Relaxed structures: NiCu

The Ni and Cu atoms of NiCu were arranged in different patterns on the sites that they share. All patterns used one cell of 8 atoms, and the atoms and the lattice relaxed.

NiCu (Amm2), relaxed in PBEsol (VASP):
{"group": "Amm2", "cell": {"a": 4.096, "b": 2.467, "c": 4.274}, "sites": [["Cu", "2b", 0.5, 0, 0.0001], ["Ni", "2a", 0, 0, 0.3332]]}

NiCu (Fdd2), spin-polarized, relaxed in PBEsol (VASP):
{"group": "Fdd2", "cell": {"a": 8.124, "b": 8.572, "c": 4.971}, "sites": [["Cu", "16b", 0.124, 0.1664, 0.9577], ["Ni", "16b", 0.1218, 0.4163, 0.7089]]}

NiCu (Pmmn), spin-polarized, relaxed in PBEsol (VASP):
{"group": "Pmmn", "origin": 2, "cell": {"a": 2.476, "b": 4.072, "c": 4.292}, "sites": [["Cu", "2a", 0.25, 0.25, 0.4192], ["Ni", "2b", 0.25, 0.75, 0.0741]]}
